Relaxed structures: NaTaN2

Biaxial strain was applied to NaTaN2 in the (0001) plane. Positive strain is tensile. Indices refer to the conventional cell of the ordered crystal (R-3m). The atoms and the rest of the lattice relaxed, so that the only stress is the imposed one.

NaTaN2 (R-3m), +1.5% biaxial strain in the (0001) plane, relaxed in PBEsol (VASP):
{"group": "R-3m", "cell": {"a": 3.158, "c": 16.823}, "sites": [["N", "6c", 0, 0, 0.2695], ["Na", "3b", 0, 0, 0.5], ["Ta", "3a", 0, 0, 0]]}

NaTaN2 (R-3m), +1.5% biaxial strain in the (0001) plane, relaxed in r2SCAN (VASP):
{"group": "R-3m", "cell": {"a": 3.172, "c": 16.783}, "sites": [["N", "6c", 0, 0, 0.2694], ["Na", "3b", 0, 0, 0.5], ["Ta", "3a", 0, 0, 0]]}

NaTaN2 (R-3m), +1.5% biaxial strain in the (0001) plane, relaxed in LDA (SIESTA):
{"group": "R-3m", "cell": {"a": 3.135, "c": 16.553}, "sites": [["N", "6c", 0, 0, 0.2688], ["Na", "3b", 0, 0, 0.5], ["Ta", "3a", 0, 0, 0]]}

NaTaN2 (R-3m), +3% biaxial strain in the (0001) plane, relaxed in PBEsol (VASP):
{"group": "R-3m", "cell": {"a": 3.205, "c": 16.725}, "sites": [["N", "6c", 0, 0, 0.2702], ["Na", "3b", 0, 0, 0.5], ["Ta", "3a", 0, 0, 0]]}

NaTaN2 (R-3m), +3% biaxial strain in the (0001) plane, relaxed in r2SCAN (VASP):
{"group": "R-3m", "cell": {"a": 3.219, "c": 16.69}, "sites": [["N", "6c", 0, 0, 0.27], ["Na", "3b", 0, 0, 0.5], ["Ta", "3a", 0, 0, 0]]}

NaTaN2 (R-3m), +3% biaxial strain in the (0001) plane, relaxed in LDA (SIESTA):
{"group": "R-3m", "cell": {"a": 3.181, "c": 16.449}, "sites": [["N", "6c", 0, 0, 0.2695], ["Na", "3b", 0, 0, 0.5], ["Ta", "3a", 0, 0, 0]]}

NaTaN2 (R-3m), +4.5% biaxial strain in the (0001) plane, relaxed in PBEsol (VASP):
{"group": "R-3m", "cell": {"a": 3.251, "c": 16.626}, "sites": [["N", "6c", 0, 0, 0.2709], ["Na", "3b", 0, 0, 0.5], ["Ta", "3a", 0, 0, 0]]}

NaTaN2 (R-3m), +4.5% biaxial strain in the (0001) plane, relaxed in r2SCAN (VASP):
{"group": "R-3m", "cell": {"a": 3.265, "c": 16.601}, "sites": [["N", "6c", 0, 0, 0.2707], ["Na", "3b", 0, 0, 0.5], ["Ta", "3a", 0, 0, 0]]}

NaTaN2 (R-3m), +4.5% biaxial strain in the (0001) plane, relaxed in LDA (SIESTA):
{"group": "R-3m", "cell": {"a": 3.227, "c": 16.347}, "sites": [["N", "6c", 0, 0, 0.2702], ["Na", "3b", 0, 0, 0.5], ["Ta", "3a", 0, 0, 0]]}

NaTaN2 (R-3m), +4.5% biaxial strain in the (0001) plane, other dimensions held, relaxed in PBEsol (VASP):
{"group": "R-3m", "cell": {"a": 3.251, "c": 16.922}, "sites": [["N", "6c", 0, 0, 0.2717], ["Na", "3b", 0, 0, 0.5], ["Ta", "3a", 0, 0, 0]]}

NaTaN2 (R-3m), +4.5% biaxial strain in the (0001) plane, other dimensions held, relaxed in r2SCAN (VASP):
{"group": "R-3m", "cell": {"a": 3.265, "c": 16.878}, "sites": [["N", "6c", 0, 0, 0.2715], ["Na", "3b", 0, 0, 0.5], ["Ta", "3a", 0, 0, 0]]}

NaTaN2 (R-3m), +4.5% biaxial strain in the (0001) plane, other dimensions held, relaxed in LDA (SIESTA):
{"group": "R-3m", "cell": {"a": 3.227, "c": 16.66}, "sites": [["N", "6c", 0, 0, 0.2711], ["Na", "3b", 0, 0, 0.5], ["Ta", "3a", 0, 0, 0]]}
